Relaxed structures from a DFT study of P on O's site in LiTaO3 (R3c)

They can include metastable forms and reference structures, such as a clean host or a free molecule. Learned potentials proposed many of the starting structures, and made any amorphous part.

A periodic cell (Li16O47PTa16, charge +3), relaxed in r2SCAN:
80
Lattice="5.1374 -8.8982 0 -5.1374 -8.8982 0 -5.1374 -2.9661 -9.201" pbc="T T T"
Li -2.616 -16.37 -9.186
Li -7.653 -16.331 -9.186
Li -5.136 -11.868 -8.824
Ta -5.112 -14.798 -8.512
Ta -7.667 -10.41 -8.53
Ta -2.631 -10.376 -8.528
Ta -5.163 -5.975 -8.491
Li -5.146 -17.774 -7.79
O -4.184 -19.474 -7.566
O -4.137 -16.128 -7.563
O -6.771 -15.055 -7.568
O -1.967 -8.863 -7.603
O -7.056 -8.841 -7.593
O -1.638 -15.005 -7.468
O -4.513 -13.275 -7.532
O -6.682 -11.703 -7.529
O -1.545 -11.641 -7.527
O -4.236 -10.622 -7.532
O -4.158 -7.269 -7.486
O -4.45 -4.422 -7.472
Li -7.621 -13.386 -6.885
Li -2.584 -13.291 -6.877
Li -5.16 -8.941 -6.875
Ta 0.096 -11.931 -6.321
Ta -2.567 -16.285 -6.238
Ta -2.619 -7.445 -6.243
Ta -5.153 -11.868 -6.128
O -0.849 -7.817 -5.391
O -3.634 -17.688 -5.314
O -3.199 -14.774 -5.24
O -6.134 -13.221 -5.218
O -1.005 -13.031 -5.21
O -3.501 -12.038 -5.197
O -5.814 -10.335 -5.211
O -3.582 -8.747 -5.231
O -6.112 -7.653 -5.217
O -3.152 -5.911 -5.234
O -3.495 -3.143 -5.206
P -0.027 -9.14 -4.926
Li 0.003 -14.813 -4.608
Li 0.022 -6.078 -4.571
Li 2.528 -10.371 -4.498
Li -2.697 -10.354 -4.423
Ta -2.566 -13.321 -3.91
Ta -5.18 -8.894 -3.897
Ta -2.554 -4.464 -3.898
O -1.552 -14.641 -2.963
O 0.935 -13.578 -2.952
O -1.653 -18.031 -2.904
O -4.217 -13.523 -2.896
O -1.956 -11.793 -2.919
O -4.17 -10.239 -2.903
O -1.841 -9.062 -2.853
O -4.516 -7.371 -2.946
O 0.745 -7.272 -2.875
O -1.554 -5.774 -2.92
O -1.872 -2.947 -2.891
O 1.06 -10.43 -2.84
Li -5.125 -11.863 -2.405
Ta -0.01 -8.932 -2.369
Li -2.484 -16.287 -2.348
Li -0.043 -11.977 -2.341
Li -2.641 -7.344 -2.345
Ta -0.006 -14.835 -1.645
Ta 2.649 -10.478 -1.564
Ta -2.689 -10.413 -1.561
Ta 0.021 -5.835 -1.604
O -0.829 -10.421 -0.804
O 1.72 -8.868 -0.801
O -0.922 -7.426 -0.797
O -1.055 -16.13 -0.66
O -0.6 -13.282 -0.647
O -3.575 -11.769 -0.569
O -3.507 -6.184 -0.64
O 1.601 -6.093 -0.572
O -0.702 -4.386 -0.572
O 1.646 -11.721 -0.536
O -3.26 -8.908 -0.544
O -0.873 -1.649 -0.545
Li -0.024 -17.725 -0.059

A periodic cell (Li16O47PTa16, charge +2, atomic moments summing to 0.6 μB), relaxed in r2SCAN:
80
Lattice="5.1374 -8.8982 0 -5.1374 -8.8982 0 -5.1374 -2.9661 -9.201" pbc="T T T"
Li -2.611 -16.292 -9.175
Li -5.212 -11.894 -9.16
Ta -2.601 -10.601 -8.583
Ta -5.128 -14.811 -8.503
Ta -7.668 -10.377 -8.498
Ta -5.134 -6.053 -8.528
O -1.532 -11.897 -7.709
O -4.325 -4.496 -7.673
O -4.172 -19.575 -7.556
O -4.044 -16.103 -7.587
O -6.759 -15.195 -7.516
O -1.584 -15.034 -7.485
O -4.524 -13.304 -7.511
O -6.661 -11.709 -7.55
O -4.163 -10.593 -7.474
O -7.066 -8.867 -7.479
O -4.065 -7.325 -7.548
Li -4.818 -17.772 -7.298
Li -7.539 -13.398 -6.999
O -1.636 -9.265 -7.012
Li -2.603 -13.383 -6.862
Li -5.099 -8.916 -6.852
Ta 0.143 -12.167 -6.366
Ta -2.575 -16.295 -6.169
Ta -5.169 -11.841 -6.171
Ta -2.604 -7.331 -6.079
P -1.139 -10.13 -5.701
O -3.675 -17.591 -5.272
O -3.208 -14.753 -5.219
O -6.194 -13.185 -5.246
O -0.989 -13.19 -5.242
O -3.531 -12.092 -5.207
O -5.798 -10.319 -5.198
O -3.616 -8.705 -5.18
O -6.088 -7.595 -5.177
O -3.303 -5.843 -5.199
O -3.521 -3.146 -5.2
O -1 -7.432 -5.062
Li 2.468 -10.336 -4.654
Li -5.118 -14.719 -4.567
Li -0.053 -14.819 -4.473
Li -3.01 -10.463 -4.317
Ta -2.574 -13.328 -3.881
Ta -5.196 -8.843 -3.86
Ta -2.554 -4.445 -3.857
Ta -0.022 -8.757 -3.802
O -1.94 -11.736 -2.993
O 0.962 -10.194 -3.004
O -1.694 -17.953 -2.883
O -1.544 -14.628 -2.92
O -4.191 -13.525 -2.879
O 0.935 -13.531 -2.892
O -4.177 -10.175 -2.89
O -4.511 -7.342 -2.89
O 0.742 -7.274 -2.889
O -1.546 -5.729 -2.886
O -1.908 -2.892 -2.942
O -1.617 -9.04 -2.819
Li -2.505 -16.245 -2.315
Li -5.112 -11.834 -2.275
Li -0.019 -11.827 -2.327
Li -2.578 -7.383 -2.251
Ta 0.012 -14.792 -1.573
Ta -2.588 -10.366 -1.564
Ta 2.577 -10.433 -1.644
Ta 0.054 -5.931 -1.547
O -3.593 -11.739 -0.687
O 1.517 -11.695 -0.673
O -1.034 -16.1 -0.586
O -0.67 -13.297 -0.609
O -0.967 -10.595 -0.572
O 1.849 -8.885 -0.63
O -3.217 -8.83 -0.634
O -0.981 -7.252 -0.626
O -3.506 -6.117 -0.569
O -0.681 -4.417 -0.615
O -0.963 -1.741 -0.64
O 1.667 -6.116 -0.506
Li -2.567 -13.276 -0.059
Li -5.134 -8.913 -0.077

A periodic cell (Li16O47PTa16, atomic moments summing to 0.6 μB), relaxed in r2SCAN:
80
Lattice="5.1374 -8.8982 0 -5.1374 -8.8982 0 -5.1374 -2.9661 -9.201" pbc="T T T"
Li -5.159 -11.89 -9.177
Li -7.686 -7.402 -9.173
Li -5.125 -3 -9.195
Ta -5.122 -14.839 -8.491
Ta -2.562 -10.509 -8.511
Ta -7.66 -10.375 -8.499
Ta -5.121 -6.006 -8.53
O -1.534 -11.873 -7.695
O -4.148 -19.571 -7.577
O -4.08 -16.148 -7.552
O -4.065 -7.302 -7.556
O -4.392 -4.471 -7.612
O -6.774 -15.14 -7.533
O -1.607 -15.047 -7.518
O -4.509 -13.32 -7.515
O -6.672 -11.726 -7.544
O -4.182 -10.611 -7.485
O -7.033 -8.863 -7.496
Li -4.847 -17.831 -7.057
O -1.741 -9.172 -7.124
Li -7.634 -13.38 -6.916
Li -2.58 -13.379 -6.871
Li -5.079 -8.904 -6.862
Ta 0.074 -12.041 -6.276
Ta -2.55 -16.296 -6.174
Ta -5.173 -11.864 -6.179
Ta -2.57 -7.364 -6.11
P -1.15 -10.146 -5.6
O -3.567 -17.592 -5.225
O -3.208 -14.773 -5.223
O -0.998 -13.251 -5.234
O -6.175 -13.201 -5.234
O -3.559 -12.145 -5.197
O -5.779 -10.331 -5.197
O -3.644 -8.67 -5.188
O -6.062 -7.585 -5.182
O -3.271 -5.854 -5.211
O -3.474 -3.163 -5.199
O -0.965 -7.402 -5.102
Li 2.495 -10.365 -4.593
Li -5.101 -14.752 -4.524
Li -0.007 -14.821 -4.512
Li -3.017 -10.496 -4.384
Ta -2.548 -13.351 -3.885
Ta -0.042 -8.852 -3.893
Ta -5.18 -8.848 -3.86
Ta -2.565 -4.435 -3.868
O -1.939 -11.777 -2.959
O -1.669 -17.956 -2.884
O -1.55 -14.662 -2.9
O -4.182 -13.53 -2.891
O 0.921 -13.535 -2.9
O -4.154 -10.182 -2.904
O 1.012 -10.192 -2.937
O -4.489 -7.346 -2.89
O 0.696 -7.279 -2.92
O -1.564 -5.726 -2.877
O -1.908 -2.895 -2.932
O -1.606 -9.037 -2.794
Li -2.562 -16.284 -2.291
Li -0.003 -11.823 -2.334
Li -2.551 -7.379 -2.251
Li 0.014 -2.954 -2.247
Ta 0.016 -14.816 -1.565
Ta -2.555 -10.351 -1.578
Ta 2.561 -10.403 -1.614
Ta 0.065 -5.963 -1.59
O -3.571 -11.71 -0.665
O -0.994 -16.122 -0.583
O -0.662 -13.306 -0.605
O 1.55 -11.711 -0.637
O -0.932 -10.605 -0.59
O 1.895 -8.861 -0.621
O -3.208 -8.836 -0.63
O -0.965 -7.263 -0.62
O -3.475 -6.118 -0.595
O -0.634 -4.412 -0.632
O -0.935 -1.728 -0.644
O 1.683 -6.125 -0.542
Li -2.581 -13.277 -0.041

A periodic cell (Li16O47PTa16, charge +5), relaxed in r2SCAN:
80
Lattice="5.1374 -8.8982 0 -5.1374 -8.8982 0 -5.1374 -2.9661 -9.201" pbc="T T T"
Li -5.148 -11.858 -8.652
Ta -5.169 -6.012 -8.595
Ta -5.116 -14.796 -8.487
Ta -7.678 -10.407 -8.486
Ta -2.619 -10.381 -8.488
Li -5.133 -17.779 -8.093
O -4.12 -16.136 -7.565
O -6.782 -15.084 -7.566
O -1.926 -8.877 -7.552
O -7.085 -8.841 -7.554
O -4.212 -19.479 -7.514
O -1.624 -14.945 -7.476
O -4.528 -13.291 -7.472
O -6.691 -11.685 -7.466
O -1.524 -11.669 -7.522
O -4.211 -10.626 -7.47
O -4.201 -7.306 -7.499
O -4.372 -4.515 -7.499
Li -7.543 -13.404 -6.88
Li -2.608 -13.233 -6.875
Li -5.208 -8.986 -6.872
Ta 0.127 -12.071 -6.403
Ta -2.514 -16.177 -6.298
Ta -2.706 -7.439 -6.301
Ta -5.147 -11.865 -6.073
O -0.794 -7.759 -5.364
O -3.659 -17.678 -5.296
P -0.011 -9.062 -5.264
O -3.21 -14.782 -5.216
O -6.129 -13.219 -5.171
O -1.005 -13.087 -5.231
O -3.49 -12.027 -5.151
O -5.82 -10.332 -5.166
O -3.564 -8.737 -5.209
O -6.114 -7.645 -5.22
O -3.146 -5.922 -5.233
O -3.527 -3.158 -5.2
Li 0.002 -14.824 -4.574
Li 0.033 -6.023 -4.567
Li 2.509 -10.389 -4.535
Li -2.688 -10.329 -4.417
Ta -2.519 -13.312 -3.912
Ta -5.194 -8.864 -3.903
Ta -2.577 -4.49 -3.904
O -1.557 -14.662 -2.957
O -1.644 -18.002 -2.864
O 0.918 -13.572 -2.949
O -4.204 -13.546 -2.893
O -1.93 -11.807 -2.885
O 0.999 -10.259 -2.867
O -4.137 -10.206 -2.904
O -1.682 -9.115 -2.878
O -4.501 -7.36 -2.947
O 0.663 -7.349 -2.852
O -1.573 -5.77 -2.884
O -1.921 -2.924 -2.908
Li -5.132 -11.852 -2.6
Li -2.509 -16.271 -2.359
Li -0.001 -11.945 -2.362
Li -2.632 -7.38 -2.368
Ta -0.012 -8.91 -2.031
Ta -0.013 -14.834 -1.658
Ta 2.659 -10.48 -1.591
Ta -2.705 -10.421 -1.573
Ta 0.04 -5.822 -1.624
O -0.843 -10.38 -0.704
O 1.69 -8.887 -0.709
O -0.896 -7.447 -0.708
O -1.06 -16.111 -0.632
O -0.586 -13.297 -0.62
O -3.57 -11.796 -0.586
O 1.596 -11.695 -0.589
O -3.234 -8.898 -0.57
O -3.542 -6.204 -0.595
O 1.597 -6.118 -0.564
O -0.753 -4.418 -0.566
O -0.88 -1.651 -0.555
Li -0.028 -17.701 -0.183
Li -2.477 -13.385 -0.055
Li 2.454 -13.417 -0.065

A periodic cell (Li16O47PTa16, charge +4, atomic moments summing to 0.6 μB), relaxed in r2SCAN:
80
Lattice="5.1374 -8.8982 0 -5.1374 -8.8982 0 -5.1374 -2.9661 -9.201" pbc="T T T"
Li -5.139 -11.865 -8.753
Ta -5.114 -14.797 -8.502
Ta -7.671 -10.413 -8.512
Ta -2.627 -10.375 -8.513
Ta -5.169 -6.009 -8.543
Li -5.142 -17.781 -7.866
O -4.129 -16.129 -7.568
O -6.779 -15.066 -7.577
O -1.955 -8.867 -7.583
O -7.07 -8.842 -7.582
O -4.192 -19.485 -7.547
O -1.634 -14.984 -7.477
O -4.519 -13.281 -7.508
O -6.683 -11.696 -7.506
O -1.53 -11.653 -7.529
O -4.224 -10.623 -7.509
O -4.174 -7.288 -7.492
O -4.408 -4.476 -7.484
Li -7.576 -13.396 -6.881
Li -2.597 -13.269 -6.876
Li -5.18 -8.962 -6.869
Ta 0.115 -12.016 -6.372
Ta -2.542 -16.235 -6.265
Ta -2.656 -7.437 -6.263
Ta -5.148 -11.865 -6.109
O -0.822 -7.758 -5.386
O -3.647 -17.675 -5.314
O -3.202 -14.776 -5.232
O -6.138 -13.213 -5.203
O -1.005 -13.063 -5.227
O -3.494 -12.036 -5.183
O -5.813 -10.329 -5.198
O -3.567 -8.741 -5.218
O -6.11 -7.651 -5.223
O -3.153 -5.911 -5.238
O -3.514 -3.142 -5.201
P -0.022 -9.064 -5.016
Li 0.004 -14.821 -4.584
Li 0.023 -6.032 -4.569
Li 2.527 -10.369 -4.519
Li -2.698 -10.35 -4.418
Ta -2.542 -13.315 -3.911
Ta -5.187 -8.882 -3.898
Ta -2.566 -4.469 -3.9
O -1.552 -14.646 -2.96
O 0.93 -13.579 -2.951
O -1.652 -18.021 -2.892
O -4.211 -13.539 -2.9
O -1.946 -11.791 -2.913
O -4.158 -10.227 -2.902
O -4.517 -7.364 -2.949
O 0.714 -7.307 -2.874
O -1.56 -5.77 -2.91
O -1.891 -2.936 -2.894
O 1.037 -10.372 -2.84
O -1.794 -9.072 -2.849
Li -5.127 -11.863 -2.465
Li -2.491 -16.28 -2.351
Li -0.03 -11.972 -2.346
Li -2.645 -7.35 -2.347
Ta -0.016 -8.93 -2.227
Ta -0.009 -14.834 -1.643
Ta 2.656 -10.48 -1.568
Ta -2.701 -10.418 -1.562
Ta 0.028 -5.836 -1.617
O -0.83 -10.391 -0.774
O 1.688 -8.875 -0.776
O -0.895 -7.454 -0.776
O -1.062 -16.125 -0.652
O -0.593 -13.279 -0.645
O -3.579 -11.789 -0.581
O 1.63 -11.711 -0.555
O -3.254 -8.909 -0.55
O -3.513 -6.201 -0.631
O 1.601 -6.105 -0.574
O -0.726 -4.405 -0.575
O -0.871 -1.65 -0.545
Li -0.027 -17.712 -0.104
Li -2.497 -13.376 -0.008
Li 2.489 -13.415 -0.013

A periodic cell (Li38O113PTa38, charge -1), relaxed in r2SCAN:
190
Lattice="7.706 10.3812 4.6005 12.8434 -1.483 -4.6005 -5.1374 11.8642 -4.6005" pbc="T T T"
O 6.173 10.418 -7.69
O 8.449 8.871 -7.626
O 8.671 11.569 -7.595
Li 7.813 13.271 -7.055
Li 5.139 8.884 -6.892
Li 10.323 8.881 -6.881
Ta 10.277 5.927 -6.18
Ta 7.764 10.239 -6.247
Ta 2.54 10.374 -6.213
Ta 10.278 14.839 -6.169
O 6.705 8.924 -5.272
O 9.403 10.147 -5.251
P 6.659 11.959 -5.298
O 12.218 3.02 -5.223
O 9.282 4.605 -5.215
O 6.795 5.717 -5.234
O 11.928 5.728 -5.221
O 4.477 7.43 -5.214
O 9.636 7.455 -5.221
O 11.861 9.049 -5.219
O 1.55 9.063 -5.232
O 4.159 10.082 -5.229
O -0.917 10.189 -5.224
O 1.964 11.918 -5.21
O 12.189 11.909 -5.216
O 4.065 13.592 -5.215
O 9.302 13.575 -5.153
O 11.943 14.628 -5.236
O 9.65 16.399 -5.24
O 11.854 17.973 -5.226
O 6.796 14.85 -5.108
Li 7.721 7.373 -4.559
Li 12.857 7.414 -4.565
Li 0.016 11.857 -4.568
Li 10.223 11.868 -4.573
Li 12.833 16.317 -4.566
Li 10.285 2.945 -4.537
Li 2.58 7.445 -4.549
Li 4.582 11.771 -4.497
Li 7.757 16.409 -4.518
Ta 10.313 -0.036 -3.879
Ta 7.73 4.438 -3.863
Ta 12.85 4.46 -3.879
Ta 0.004 8.903 -3.88
Ta 5.169 8.884 -3.902
Ta 10.28 8.904 -3.88
Ta -2.536 13.334 -3.902
Ta 12.849 13.346 -3.88
Ta 2.518 13.417 -3.874
Ta 10.279 17.807 -3.882
Ta 15.415 17.751 -3.915
Ta 7.713 13.426 -3.802
O 10.916 1.575 -2.984
O 8.666 -0.209 -2.906
O 5.807 1.539 -2.918
O 3.574 3.125 -2.928
O 13.86 3.127 -2.928
O 8.722 3.151 -2.904
O 6.058 4.252 -2.926
O 11.209 4.251 -2.918
O 3.234 5.976 -2.902
O 8.357 5.998 -2.934
O 13.5 5.991 -2.928
O 1.011 7.585 -2.919
O 6.146 7.567 -2.915
O 11.283 7.576 -2.927
O -1.641 8.694 -2.916
O 3.505 8.672 -2.933
O 8.626 8.712 -2.932
O 13.769 8.704 -2.935
O 0.662 10.446 -2.929
O 5.72 10.423 -2.894
O 10.917 10.438 -2.919
O 16.06 10.441 -2.924
O -1.538 12.011 -2.937
O 13.859 12.028 -2.928
O 3.566 12.088 -2.914
O 8.745 12.094 -2.873
O 0.893 13.179 -2.914
O 11.22 13.157 -2.904
O 16.337 13.164 -2.898
O -1.934 14.875 -2.915
O 3.232 14.908 -2.92
O 13.498 14.877 -2.931
O 8.426 15.023 -2.889
O 16.422 16.441 -2.938
O 1.006 16.472 -2.932
O 6.14 16.523 -2.881
O 11.286 16.486 -2.932
O 3.487 17.598 -2.935
O 13.773 17.58 -2.939
O 8.636 17.655 -2.918
O 10.932 19.348 -2.948
O 6.125 13.273 -2.713
Li 7.698 10.433 -2.355
Li 7.754 1.504 -2.254
Li 0.013 5.943 -2.257
Li 5.151 5.939 -2.259
Li 10.278 5.926 -2.264
Li 15.421 5.941 -2.267
Li 2.589 10.39 -2.268
Li 12.854 10.39 -2.273
Li -0.021 14.853 -2.25
Li 10.304 14.857 -2.253
Li 7.691 19.293 -2.265
Li 15.408 14.829 -2.245
Li 5.139 14.891 -2.217
Ta 0.021 2.977 -1.587
Ta 5.124 2.984 -1.6
Ta 2.586 7.431 -1.583
Ta 7.714 7.427 -1.581
Ta 12.855 7.435 -1.587
Ta 17.992 7.421 -1.591
Ta 0.002 11.863 -1.573
Ta 5.153 11.91 -1.572
Ta 10.285 11.882 -1.569
Ta 15.431 11.868 -1.569
Ta 2.571 16.312 -1.586
Ta 7.728 16.334 -1.564
Ta 12.861 16.314 -1.579
Ta 5.145 20.743 -1.593
Ta 10.356 2.957 -1.536
O 1.947 0.05 -0.665
O 17.337 8.965 -0.657
O 4.147 19.399 -0.669
O 1.666 20.532 -0.663
O 4.157 1.633 -0.644
O 1.665 2.768 -0.625
O 6.758 2.799 -0.602
O 4.486 4.509 -0.63
O 9.636 4.525 -0.645
O 1.575 6.107 -0.622
O 6.713 6.099 -0.628
O 11.851 6.121 -0.619
O 4.23 7.221 -0.622
O 9.36 7.23 -0.63
O 14.503 7.227 -0.636
O 1.934 8.962 -0.632
O 7.067 8.955 -0.624
O 12.21 8.971 -0.64
O 14.423 10.542 -0.622
O 4.131 10.571 -0.615
O 9.294 10.551 -0.613
O 19.566 10.556 -0.634
O 17.07 11.643 -0.631
O 1.653 11.674 -0.626
O 6.79 11.657 -0.612
O 11.951 11.683 -0.619
O 4.469 13.404 -0.57
O 9.638 13.412 -0.609
O 14.777 13.396 -0.61
O 1.576 14.987 -0.63
O 6.715 15.034 -0.59
O 11.843 14.988 -0.631
O 4.217 16.114 -0.619
O 9.371 16.152 -0.58
O 1.901 17.837 -0.648
O 7.064 17.885 -0.616
Li 2.57 4.461 0.046
Li 7.726 4.478 0.011
Li 5.142 8.918 0.021
Li 10.292 8.902 0.033
Li 15.427 8.905 0.013
Li 7.709 13.361 0.033
Li 12.86 13.367 0.028
Li 5.158 17.794 0.031
Li 2.588 22.225 -0.006
Li 2.564 13.354 0.057
Ta 5.142 5.938 0.718
Ta 10.276 5.931 0.707
Ta 2.586 10.394 0.713
Ta 7.716 10.386 0.713
Ta 12.846 10.407 0.71
Ta 5.137 14.836 0.735
Ta 10.284 14.852 0.718
O 10.929 7.483 1.648
O 3.501 5.739 1.674
O 5.79 7.472 1.661
O 3.579 9.061 1.665
O 8.715 9.061 1.669
O 13.844 9.062 1.666
O 6.069 10.186 1.672
O 11.208 10.178 1.662
O 8.362 11.922 1.671
O 6.15 13.515 1.679
O 8.636 14.638 1.676
O 5.797 16.368 1.687
Li 7.71 7.422 2.313
Li 5.143 11.872 2.34
Li 10.279 11.852 2.326

A periodic cell (Li38O113PTa38, charge +1), relaxed in r2SCAN:
190
Lattice="7.706 10.3812 4.6005 12.8434 -1.483 -4.6005 -5.1374 11.8642 -4.6005" pbc="T T T"
O 6.166 10.338 -7.718
O 8.442 8.891 -7.647
O 8.669 11.564 -7.596
Li 8.035 13.316 -7.038
Li 5.104 8.85 -6.867
Li 10.352 8.867 -6.897
Ta 7.796 10.164 -6.31
Ta 10.276 5.945 -6.188
Ta 2.538 10.37 -6.201
Ta 10.3 14.85 -6.162
P 6.485 12.102 -5.656
O 12.193 3.004 -5.222
O 9.265 4.624 -5.231
O 6.794 5.699 -5.208
O 11.906 5.722 -5.207
O 4.512 7.44 -5.213
O 9.615 7.482 -5.247
O 1.543 9.047 -5.235
O 6.728 9.014 -5.226
O 11.83 9.054 -5.224
O 4.147 10.072 -5.214
O -0.919 10.182 -5.217
O 9.344 10.193 -5.22
O 1.946 11.91 -5.211
O 12.194 11.906 -5.206
O 4.063 13.58 -5.205
O 9.26 13.564 -5.221
O 11.943 14.622 -5.218
O 9.64 16.386 -5.228
O 11.847 17.954 -5.225
O 6.742 14.814 -5.107
Li 10.265 3.044 -4.658
Li 2.576 7.419 -4.57
Li 12.843 7.414 -4.566
Li 0.011 11.85 -4.563
Li 10.219 11.894 -4.599
Li 7.712 7.374 -4.538
Li 12.822 16.299 -4.549
Li 7.732 16.396 -4.54
Li 4.652 11.72 -4.393
Ta 10.271 -0.184 -3.954
Ta 7.733 4.429 -3.868
Ta 12.857 4.443 -3.893
Ta 0.012 8.904 -3.876
Ta 5.144 8.882 -3.878
Ta 10.272 8.894 -3.874
Ta -2.527 13.33 -3.899
Ta 12.85 13.326 -3.864
Ta 2.515 13.39 -3.875
Ta 15.395 17.712 -3.946
Ta 10.27 17.795 -3.873
Ta 7.675 13.441 -3.842
O 8.783 3.088 -2.954
O 5.747 10.465 -2.958
O 8.662 12.037 -2.984
O 8.673 -0.219 -2.901
O 5.793 1.534 -2.932
O 3.57 3.121 -2.937
O 13.893 3.145 -2.949
O 11.199 4.132 -2.943
O 6.077 4.234 -2.918
O 3.213 5.974 -2.923
O 8.366 5.965 -2.912
O 13.461 5.972 -2.921
O 1.009 7.578 -2.92
O 6.147 7.566 -2.916
O 11.27 7.571 -2.928
O -1.643 8.684 -2.924
O 3.501 8.682 -2.909
O 8.619 8.687 -2.927
O 13.762 8.686 -2.924
O 0.658 10.436 -2.915
O 10.902 10.432 -2.927
O 16.073 10.419 -2.893
O -1.541 12.003 -2.931
O 13.866 12.029 -2.895
O 3.54 12.068 -2.896
O 11.186 13.147 -2.927
O 16.352 13.135 -2.882
O 0.886 13.166 -2.909
O -1.935 14.867 -2.91
O 3.218 14.896 -2.916
O 13.496 14.866 -2.916
O 8.384 14.977 -2.933
O 16.419 16.447 -2.948
O 1.002 16.462 -2.933
O 6.127 16.513 -2.891
O 11.288 16.484 -2.919
O 3.486 17.598 -2.914
O 8.625 17.628 -2.918
O 13.785 17.576 -2.923
O 10.915 19.342 -2.948
O 6.09 13.222 -2.789
O 11.182 1.155 -2.453
Li 7.748 1.478 -2.268
Li 0.005 5.938 -2.275
Li 5.142 5.928 -2.278
Li 10.289 5.928 -2.274
Li 15.394 5.933 -2.268
Li 7.684 10.389 -2.288
Li 12.844 10.385 -2.271
Li 10.283 14.848 -2.266
Li 7.703 19.29 -2.258
Li 2.587 10.389 -2.248
Li -0.022 14.839 -2.243
Li 15.418 14.814 -2.248
Li 5.135 14.867 -2.23
Ta 0.021 2.974 -1.588
Ta 5.127 2.961 -1.607
Ta 18.002 7.34 -1.637
Ta 2.57 7.419 -1.58
Ta 7.71 7.416 -1.573
Ta 12.84 7.421 -1.576
Ta 0 11.862 -1.565
Ta 5.139 11.896 -1.562
Ta 10.257 11.877 -1.602
Ta 2.573 16.282 -1.589
Ta 7.705 16.335 -1.567
Ta 12.861 16.295 -1.574
Ta 5.143 20.756 -1.579
Ta 10.265 3.037 -1.504
Ta 15.454 11.849 -1.546
O 1.94 0.052 -0.662
O 4.14 19.402 -0.667
O 1.659 20.521 -0.674
O 4.149 1.621 -0.646
O 1.654 2.763 -0.619
O 6.754 2.784 -0.605
O 4.476 4.493 -0.636
O 9.583 4.54 -0.62
O 1.553 6.088 -0.632
O 6.703 6.086 -0.629
O 11.817 6.1 -0.631
O 4.216 7.201 -0.625
O 9.349 7.231 -0.607
O 14.484 7.202 -0.632
O 1.926 8.944 -0.614
O 7.052 8.946 -0.626
O 17.311 8.925 -0.647
O 12.197 8.96 -0.636
O 14.418 10.536 -0.615
O 4.123 10.554 -0.622
O 9.252 10.556 -0.643
O 19.542 10.57 -0.599
O 1.645 11.663 -0.602
O 6.774 11.651 -0.611
O 11.901 11.66 -0.635
O 4.474 13.401 -0.584
O 9.611 13.404 -0.642
O 14.789 13.378 -0.601
O 1.567 14.98 -0.614
O 6.704 15.013 -0.607
O 11.84 14.979 -0.628
O 4.207 16.106 -0.609
O 9.357 16.123 -0.611
O 1.888 17.827 -0.645
O 7.059 17.866 -0.614
O 17.096 11.661 -0.542
Li 2.553 4.451 0.044
Li 7.686 4.474 0.048
Li 5.128 8.901 0.002
Li 10.274 8.921 0.023
Li 15.372 8.873 0.02
Li 7.698 13.35 0.029
Li 12.849 13.344 0.017
Li 5.153 17.789 0.027
Li 2.567 13.347 0.07
Ta 5.129 5.898 0.692
Ta 10.276 5.968 0.744
Ta 2.573 10.383 0.725
Ta 7.706 10.374 0.717
Ta 12.832 10.393 0.709
Ta 5.145 14.832 0.736
Ta 10.273 14.838 0.708
O 3.502 5.738 1.68
O 5.792 7.452 1.651
O 10.947 7.488 1.665
O 3.574 9.043 1.665
O 8.718 9.057 1.662
O 13.84 9.062 1.668
O 6.06 10.173 1.681
O 11.196 10.175 1.663
O 8.345 11.907 1.684
O 6.15 13.505 1.678
O 8.628 14.623 1.677
O 5.789 16.364 1.691
Li 7.719 7.415 2.297
Li 5.162 11.862 2.299
Li 10.273 11.851 2.316
Li 7.725 10.356 4.557
